Relaxed structures: YAl3O6

The outermost plane of Al on both faces of a (100) film of YAl3O6 was replaced by Sc, In or Lu. The film has 40 atoms in its cell. They relaxed, at the in-plane lattice that an earlier step gave it.

A (100) film of YAl3O6, about 10 Å thick (on the ordered crystal's own axes), relaxed in PBEsol:
40
Lattice="5.242 0 0 0 8.4932 0 0 0 21.881" pbc="T T F"
O 1.493 3.663 6.693
O 4.114 4.83 6.693
Al 5.043 3.38 6.836
Al 2.422 5.113 6.836
O 4.307 2.051 7.518
O 1.686 6.443 7.518
O 1.5 0.705 7.755
O 4.121 7.788 7.755
Al 5.085 0.653 8.562
Al 2.464 7.84 8.562
Y 2.357 2.4 8.695
Y 4.978 6.093 8.695
O 3.878 4.096 9.615
O 1.257 4.398 9.615
O 3.397 0.733 9.668
O 0.776 7.76 9.668
O 0.504 1.861 9.908
O 3.125 6.632 9.908
Al 0.021 3.421 10.479
Al 2.642 5.072 10.479
Al 3.554 0.826 11.402
Al 0.933 7.667 11.402
O 3.07 2.386 11.973
O 0.449 6.107 11.973
O 0.178 3.514 12.213
O 2.799 4.979 12.213
O 4.939 0.151 12.266
O 2.318 8.342 12.266
Y 1.217 1.847 13.186
Y 3.838 6.646 13.186
Al 3.732 3.593 13.319
Al 1.111 4.9 13.319
O 2.074 3.542 14.126
O 4.695 4.951 14.126
O 4.51 2.196 14.363
O 1.889 6.297 14.363
Al 3.774 0.867 15.045
Al 1.153 7.626 15.045
O 2.082 0.584 15.188
O 4.703 7.91 15.188

A (100) film of YAl3O6, about 10 Å thick (on the ordered crystal's own axes), with Sc for the outermost Al, relaxed in PBEsol:
40
Lattice="5.242 0 0 0 8.4932 0 0 0 21.4953" pbc="T T F"
Sc 5.205 3.129 6.128
Sc 2.584 5.364 6.128
O 1.863 3.559 6.288
O 4.484 4.934 6.288
O 4.444 2.085 7.4
O 1.823 6.408 7.4
O 1.581 0.696 7.533
O 4.202 7.797 7.533
Al 5.182 0.638 8.427
Y 2.437 2.474 8.443
Y 5.058 6.019 8.443
Al 2.561 7.855 8.427
O 3.948 4.072 9.442
O 1.327 4.421 9.442
O 3.46 0.763 9.471
O 0.839 7.731 9.471
O 0.636 1.856 9.707
O 3.257 6.637 9.707
Al 0.116 3.406 10.276
Al 2.737 5.087 10.276
Al 3.459 0.841 11.22
Al 0.838 7.652 11.22
O 2.939 2.39 11.788
O 0.318 6.103 11.788
O 0.115 3.484 12.025
O 2.736 5.009 12.025
O 4.869 0.174 12.053
O 2.248 8.319 12.053
Y 1.138 1.773 13.052
Al 3.634 3.609 13.069
Al 1.013 4.884 13.069
Y 3.759 6.72 13.052
O 1.994 3.55 13.963
O 4.615 4.943 13.963
O 4.372 2.162 14.095
O 1.752 6.332 14.095
O 1.711 0.687 15.207
O 4.332 7.806 15.207
Sc 3.612 1.117 15.367
Sc 0.991 7.376 15.367

A (100) film of YAl3O6, about 10 Å thick (on the ordered crystal's own axes), with In for the outermost Al, relaxed in PBEsol (doubtful: the cells may differ in a second way, such as a distortion that only some of them made, so their differences needn't come from the stated change):
40
Lattice="5.242 0 0 0 8.4932 0 0 0 21.4953" pbc="T T F"
In 4.99 3.082 6.422
O 1.702 3.475 6.388
O 4.323 5.018 6.388
In 2.369 5.411 6.422
O 3.817 1.882 7.368
O 1.196 6.611 7.368
O 1.091 0.824 7.562
O 3.712 7.669 7.562
Al 4.698 0.579 8.338
Al 2.077 7.914 8.338
Y 2.043 2.489 8.606
Y 4.664 6.004 8.606
O 3.014 0.696 9.496
O 3.474 4.162 9.473
O 0.853 4.331 9.473
O 0.393 7.797 9.496
O 0.036 1.801 9.825
O 2.657 6.692 9.825
Al 4.801 3.398 10.476
Al 2.18 5.095 10.476
Al 4.016 0.849 11.02
Al 1.395 7.645 11.02
O 3.539 2.445 11.671
O 0.918 6.048 11.671
O 0.101 0.085 12.022
O 0.561 3.55 11.999
O 3.182 4.943 11.999
O 2.722 8.408 12.022
Y 1.531 1.757 12.889
Y 4.152 6.736 12.889
Al 4.118 3.667 13.157
Al 1.497 4.826 13.157
O 2.484 3.423 13.934
O 5.105 5.07 13.934
O 5 2.365 14.127
O 2.379 6.128 14.127
O 1.873 0.771 15.107
In 3.827 1.164 15.073
In 1.206 7.329 15.073
O 4.494 7.722 15.107

A (100) film of YAl3O6, about 10 Å thick (on the ordered crystal's own axes), with Lu for the outermost Al, relaxed in PBEsol:
40
Lattice="5.242 0 0 0 8.4932 0 0 0 21.4953" pbc="T T F"
Lu 5.232 3.023 5.964
Lu 2.611 5.47 5.964
O 1.976 3.529 6.204
O 4.597 4.964 6.204
O 1.573 0.705 7.514
O 4.458 2.107 7.465
O 1.837 6.386 7.465
O 4.194 7.788 7.514
Al 5.18 0.645 8.438
Y 2.447 2.488 8.446
Y 5.068 6.005 8.446
Al 2.559 7.848 8.438
O 3.962 4.081 9.448
O 1.341 4.412 9.448
O 3.453 0.756 9.464
O 0.832 7.737 9.464
O 0.65 1.844 9.733
O 3.271 6.65 9.733
Al 0.127 3.401 10.28
Al 2.748 5.092 10.28
Al 3.448 0.845 11.215
Al 0.827 7.648 11.215
O 2.925 2.403 11.762
O 0.304 6.09 11.762
O 4.854 0.165 12.047
O 0.122 3.49 12.032
O 2.743 5.003 12.032
O 2.233 8.328 12.047
Y 1.127 1.759 13.049
Y 3.748 6.734 13.049
Al 3.637 3.602 13.057
Al 1.016 4.892 13.057
O 4.358 2.139 14.03
O 2.002 3.542 13.982
O 4.623 4.952 13.982
O 1.737 6.354 14.03
O 1.599 0.717 15.291
O 4.22 7.776 15.291
Lu 3.585 1.223 15.531
Lu 0.964 7.27 15.531
